Relaxed structures: Ga5Al5C6As2

Biaxial strain was applied to Ga5Al5C6As2 in the (0001) plane. Positive strain is tensile. The atoms and the rest of the lattice relaxed, so that the only stress is the imposed one.

Ga5Al5C6As2 (P3m1), relaxed in PBEsol (GPAW):
{"group": "P3m1", "cell": {"a": 3.488, "c": 24.165}, "sites": [["Al", "1a", 0, 0, 0.1793], ["Al", "1a", 0, 0, 0.3519], ["Al", "1a", 0, 0, 0.6744], ["Al", "1b", "1/3", "2/3", 0.0288], ["Al", "1b", "1/3", "2/3", 0.4448], ["As", "1b", "1/3", "2/3", 0.1281], ["As", "1c", "2/3", "1/3", 0.6242], ["C", "1a", 0, 0, 0.2604], ["C", "1a", 0, 0, 0.4844], ["C", "1a", 0, 0, 0.756], ["C", "1a", 0, 0, 0.9942], ["C", "1b", "1/3", "2/3", 0.3655], ["C", "1c", "2/3", "1/3", 0.8666], ["Ga", "1a", 0, 0, 0.8522], ["Ga", "1b", "1/3", "2/3", 0.2733], ["Ga", "1c", "2/3", "1/3", 0.5249], ["Ga", "1c", "2/3", "1/3", 0.7682], ["Ga", "1c", "2/3", "1/3", 0.9487]]}

Ga5Al5C6As2 (P3m1), -0.5% biaxial strain in the (0001) plane, relaxed in PBEsol (GPAW):
{"group": "P3m1", "cell": {"a": 3.47, "c": 24.219}, "sites": [["Al", "1a", 0, 0, 0.1794], ["Al", "1a", 0, 0, 0.3519], ["Al", "1a", 0, 0, 0.6745], ["Al", "1b", "1/3", "2/3", 0.0289], ["Al", "1b", "1/3", "2/3", 0.4448], ["As", "1b", "1/3", "2/3", 0.1279], ["As", "1c", "2/3", "1/3", 0.624], ["C", "1a", 0, 0, 0.2603], ["C", "1a", 0, 0, 0.4844], ["C", "1a", 0, 0, 0.7559], ["C", "1a", 0, 0, 0.9942], ["C", "1b", "1/3", "2/3", 0.3656], ["C", "1c", "2/3", "1/3", 0.8668], ["Ga", "1a", 0, 0, 0.8523], ["Ga", "1b", "1/3", "2/3", 0.2733], ["Ga", "1c", "2/3", "1/3", 0.5249], ["Ga", "1c", "2/3", "1/3", 0.7682], ["Ga", "1c", "2/3", "1/3", 0.9488]]}

Ga5Al5C6As2 (P3m1), +0.5% biaxial strain in the (0001) plane, relaxed in PBEsol (GPAW):
{"group": "P3m1", "cell": {"a": 3.505, "c": 24.111}, "sites": [["Al", "1a", 0, 0, 0.1792], ["Al", "1a", 0, 0, 0.3519], ["Al", "1a", 0, 0, 0.6743], ["Al", "1b", "1/3", "2/3", 0.0287], ["Al", "1b", "1/3", "2/3", 0.4449], ["As", "1b", "1/3", "2/3", 0.1283], ["As", "1c", "2/3", "1/3", 0.6245], ["C", "1a", 0, 0, 0.2605], ["C", "1a", 0, 0, 0.4844], ["C", "1a", 0, 0, 0.7561], ["C", "1a", 0, 0, 0.9942], ["C", "1b", "1/3", "2/3", 0.3654], ["C", "1c", "2/3", "1/3", 0.8664], ["Ga", "1a", 0, 0, 0.8521], ["Ga", "1b", "1/3", "2/3", 0.2733], ["Ga", "1c", "2/3", "1/3", 0.5249], ["Ga", "1c", "2/3", "1/3", 0.7682], ["Ga", "1c", "2/3", "1/3", 0.9487]]}

Ga5Al5C6As2 (P3m1), +1% biaxial strain in the (0001) plane, relaxed in PBEsol (GPAW):
{"group": "P3m1", "cell": {"a": 3.523, "c": 24.059}, "sites": [["Al", "1a", 0, 0, 0.1791], ["Al", "1a", 0, 0, 0.3519], ["Al", "1a", 0, 0, 0.6742], ["Al", "1b", "1/3", "2/3", 0.0287], ["Al", "1b", "1/3", "2/3", 0.4449], ["As", "1b", "1/3", "2/3", 0.1286], ["As", "1c", "2/3", "1/3", 0.6248], ["C", "1a", 0, 0, 0.2606], ["C", "1a", 0, 0, 0.4844], ["C", "1a", 0, 0, 0.7562], ["C", "1a", 0, 0, 0.9943], ["C", "1b", "1/3", "2/3", 0.3653], ["C", "1c", "2/3", "1/3", 0.8661], ["Ga", "1a", 0, 0, 0.852], ["Ga", "1b", "1/3", "2/3", 0.2733], ["Ga", "1c", "2/3", "1/3", 0.5249], ["Ga", "1c", "2/3", "1/3", 0.7682], ["Ga", "1c", "2/3", "1/3", 0.9487]]}

Ga5Al5C6As2 (P3m1), +1% biaxial strain in the (0001) plane, other dimensions held, relaxed in PBEsol (GPAW):
{"group": "P3m1", "cell": {"a": 3.523, "c": 24.164}, "sites": [["Al", "1a", 0, 0, 0.1792], ["Al", "1a", 0, 0, 0.3518], ["Al", "1a", 0, 0, 0.6742], ["Al", "1b", "1/3", "2/3", 0.0287], ["Al", "1b", "1/3", "2/3", 0.4448], ["As", "1b", "1/3", "2/3", 0.1286], ["As", "1c", "2/3", "1/3", 0.6247], ["C", "1a", 0, 0, 0.2606], ["C", "1a", 0, 0, 0.4843], ["C", "1a", 0, 0, 0.7561], ["C", "1a", 0, 0, 0.9943], ["C", "1b", "1/3", "2/3", 0.3653], ["C", "1c", "2/3", "1/3", 0.8663], ["Ga", "1a", 0, 0, 0.852], ["Ga", "1b", "1/3", "2/3", 0.2733], ["Ga", "1c", "2/3", "1/3", 0.5249], ["Ga", "1c", "2/3", "1/3", 0.7682], ["Ga", "1c", "2/3", "1/3", 0.9487]]}
